Relaxed structures: GdCuSi

Superlattices of GdCuSi and LuCuSi were built with (0001) interfaces. Each has n planes of Gd and then n of Lu, and n was varied. Each stands free: its atoms and lattice relaxed, so the two kinds of layer share one in-plane lattice. The two pure crystals are given unstrained, in the same structure.

GdCuSi (P63/mmc), spin-polarized, relaxed in SOGGA (VASP):
{"group": "P6_3/mmc", "cell": {"a": 4.111, "c": 7.468}, "sites": [["Cu", "2c", "1/3", "2/3", 0.25], ["Gd", "2a", 0, 0, 0], ["Si", "2d", "1/3", "2/3", 0.75]]}

GdCuSi (P63/mmc), spin-polarized, relaxed in r2SCAN (VASP):
{"group": "P6_3/mmc", "cell": {"a": 4.112, "c": 7.812}, "sites": [["Cu", "2c", "1/3", "2/3", 0.25], ["Gd", "2a", 0, 0, 0], ["Si", "2d", "1/3", "2/3", 0.75]]}

GdLuCu2Si2 (P-3m1), 1 + 1 superlattice, spin-polarized, relaxed in SOGGA (VASP):
{"group": "P-3m1", "cell": {"a": 4.091, "c": 7.222}, "sites": [["Cu", "2d", "1/3", "2/3", 0.2323], ["Gd", "1b", 0, 0, 0.5], ["Lu", "1a", 0, 0, 0], ["Si", "2d", "1/3", "2/3", 0.759]]}

GdLuCu2Si2 (P-3m1), 1 + 1 superlattice, spin-polarized, relaxed in r2SCAN (VASP):
{"group": "P-3m1", "cell": {"a": 4.101, "c": 7.499}, "sites": [["Cu", "2d", "1/3", "2/3", 0.2343], ["Gd", "1b", 0, 0, 0.5], ["Lu", "1a", 0, 0, 0], ["Si", "2d", "1/3", "2/3", 0.7588]]}

LuCuSi (P63/mmc), relaxed in PBEsol (VASP):
{"group": "P6_3/mmc", "cell": {"a": 4.065, "c": 7.104}, "sites": [["Cu", "2c", "1/3", "2/3", 0.25], ["Lu", "2a", 0, 0, 0], ["Si", "2d", "1/3", "2/3", 0.75]]}

LuCuSi (P63/mmc), relaxed in SOGGA (VASP):
{"group": "P6_3/mmc", "cell": {"a": 4.065, "c": 7.025}, "sites": [["Cu", "2c", "1/3", "2/3", 0.25], ["Lu", "2a", 0, 0, 0], ["Si", "2d", "1/3", "2/3", 0.75]]}
